Sr3FeV2O9 (P-3m1)

The starting structure is that of Ba3CoNb2O9 (C2/m), with Co replaced by Fe, Nb replaced by V, and Ba replaced by Sr.

Method
VASP relaxed the atoms and the lattice in PBE+U, with PBE PAW potentials (O, V_pv, Fe_pv, Sr_sv), a 520 eV cutoff, Gaussian smearing of 0.05 eV, U = 3.25 eV on V d, U = 5.3 eV on Fe d and 5×5×4 k-points along the computed cell's own vectors. r2SCAN was run once at that geometry, with no U, from the same starting spins. The spins are collinear and spin–orbit coupling is left out, so no moment has an orbital part. An atom's moment is the part within a sphere round it, so the atoms' moments needn't add up to the cell's. In a test, such moments on V to Ni lay typically 0.2 to 0.4 μB from measured ordered moments. In a test, a search of spin orders like the one below ended with antiparallel spins for three in four known antiferromagnets, and with parallel ones for seven in eight ferromagnets.

Computing times, on virtual CPUs of a shared server
Method | k-points | Work | Runs | Total CPU time
PBE+U (VASP) | 5×5×4 | 1 cell of 15 atoms, relaxed | 10 | 3.2 h
r2SCAN (VASP) | 5×5×4 | 1 cell of 15 atoms, fixed geometry | 1 | 21 min
A total includes any relaxation, mostly from another method's geometry, and further runs for band edges, spin states, other properties or references, whose cells and meshes can differ.

In a metal, r2SCAN tends to overstate moments. The PBE+U formation energy is against the pure elements, each relaxed by the same method but with no U on V or Fe. It includes the fitted corrections of Wang et al. (2021) that the Materials Project uses: −0.687 eV for each O, −1.700 eV for each V and −2.256 eV for each Fe. In a test on known compounds, such values lay typically 0.05 eV per atom from measured enthalpies, and over 0.18 in one case of ten. It doesn't show whether the crystal is stable against other compounds.

Structure
The crystal is trigonal (P-3m1). Its 15-atom cell in extended XYZ format, in Å:
15
Lattice="4.7876 -2.7641 0.005 4.7876 2.7641 0.005 -0.0071 0 6.7825" pbc="T T T"
O 2.394 1.382 0.003
O 4.788 0 0.005
O 2.394 -1.382 0.003
O 3.965 -1.347 4.571
O 1.631 0 4.568
O 3.965 1.347 4.571
O 5.603 1.347 2.222
O 7.937 0 2.224
O 5.603 -1.347 2.222
V 3.186 0 5.631
V 6.382 0 1.162
Fe -0.004 0 3.391
Sr 0 0 0
Sr 3.189 0 2.257
Sr 6.379 0 4.536

Spin moments in μB, in the same order of atoms:
PBE+U: 0.05 0.05 0.05 0.10 0.10 0.10 0.10 0.10 0.10 −0.49 −0.51 4.23 0.00 0.00 0.00
r2SCAN: 0.04 0.04 0.04 0.10 0.10 0.10 0.10 0.10 0.10 −0.38 −0.38 3.99 0.00 0.00 0.00

Results
Net spin moment of the 15-atom cell: PBE+U gives 4.00 μB, r2SCAN gives 4.00 μB
Formation energy: PBE+U gives −2.742 eV/atom
Volume: PBE+U gives 11.97 Å³ per atom

In PBE+U the state given has antiparallel spins that don't cancel, and no gap or one of under 0.1 eV. Its spins started with sizes of 3 μB on V and 5 μB on Fe. The crystal was first relaxed from a start with parallel spins, and two other patterns of signs were then tried at that geometry. The lower lay 51 meV per atom of Fe or V below the first state, so it was relaxed in its turn and is the one given. The first had parallel spins, with a net moment of 6.00 μB for this cell. An order that wasn't tried may lie lower. The relaxation kept the symmetry of the atoms and their starting spins. Any distortions of under 0.02 Å were then averaged out. The crystal started in the space group C2/m and ended in P-3m1. That change may belong to this one state at 0 K, and need not be seen in a sample.